Relaxed structures: BaRu2Ga5

Biaxial strain was applied to BaRu2Ga5 in the (001) plane. Positive strain is tensile. Indices refer to the conventional cell of the ordered crystal (Immm). The atoms and the rest of the lattice relaxed, so that the only stress is the imposed one.

BaRu2Ga5 (Immm), -0.5% biaxial strain in the (001) plane, relaxed in r2SCAN (VASP):
{"group": "Immm", "cell": {"a": 4.272, "b": 7.082, "c": 10.995}, "sites": [["Ba", "2a", 0, 0, 0], ["Ga", "2d", 0, 0.5, 0], ["Ga", "8l", 0, 0.1892, 0.3184], ["Ru", "4j", 0, 0.5, 0.2144]]}

BaRu2Ga5 (Immm), -0.5% biaxial strain in the (001) plane, relaxed in PBEsol (GPAW):
{"group": "Immm", "cell": {"a": 4.025, "b": 7.116, "c": 10.671}, "sites": [["Ba", "2a", 0, 0, 0], ["Ga", "2d", 0, 0.5, 0], ["Ga", "8l", 0, 0.196, 0.3424], ["Ru", "4j", 0, 0.5, 0.2249]]}

BaRu2Ga5 (Immm), +0.5% biaxial strain in the (001) plane, relaxed in r2SCAN (VASP):
{"group": "Immm", "cell": {"a": 4.315, "b": 7.153, "c": 10.954}, "sites": [["Ba", "2a", 0, 0, 0], ["Ga", "2d", 0, 0.5, 0], ["Ga", "8l", 0, 0.1865, 0.3136], ["Ru", "4j", 0, 0.5, 0.2149]]}

BaRu2Ga5 (Immm), +0.5% biaxial strain in the (001) plane, relaxed in PBEsol (GPAW):
{"group": "Immm", "cell": {"a": 4.065, "b": 7.188, "c": 10.591}, "sites": [["Ba", "2a", 0, 0, 0], ["Ga", "2d", 0, 0.5, 0], ["Ga", "8l", 0, 0.1946, 0.3401], ["Ru", "4j", 0, 0.5, 0.2255]]}

BaRu2Ga5 (Immm), +1% biaxial strain in the (001) plane, relaxed in r2SCAN (VASP):
{"group": "Immm", "cell": {"a": 4.337, "b": 7.189, "c": 10.923}, "sites": [["Ba", "2a", 0, 0, 0], ["Ga", "2d", 0, 0.5, 0], ["Ga", "8l", 0, 0.1852, 0.3119], ["Ru", "4j", 0, 0.5, 0.2156]]}

BaRu2Ga5 (Immm), +1% biaxial strain in the (001) plane, relaxed in PBEsol (GPAW):
{"group": "Immm", "cell": {"a": 4.085, "b": 7.224, "c": 10.554}, "sites": [["Ba", "2a", 0, 0, 0], ["Ga", "2d", 0, 0.5, 0], ["Ga", "8l", 0, 0.1939, 0.3389], ["Ru", "4j", 0, 0.5, 0.2257]]}

BaRu2Ga5 (Immm), +1% biaxial strain in the (001) plane, other dimensions held, relaxed in r2SCAN (VASP):
{"group": "Immm", "cell": {"a": 4.337, "b": 7.189, "c": 10.966}, "sites": [["Ba", "2a", 0, 0, 0], ["Ga", "2d", 0, 0.5, 0], ["Ga", "8l", 0, 0.1854, 0.3115], ["Ru", "4j", 0, 0.5, 0.215]]}

BaRu2Ga5 (Immm), +1% biaxial strain in the (001) plane, other dimensions held, relaxed in PBEsol (GPAW):
{"group": "Immm", "cell": {"a": 4.085, "b": 7.224, "c": 10.628}, "sites": [["Ba", "2a", 0, 0, 0], ["Ga", "2d", 0, 0.5, 0], ["Ga", "8l", 0, 0.1943, 0.3379], ["Ru", "4j", 0, 0.5, 0.2244]]}
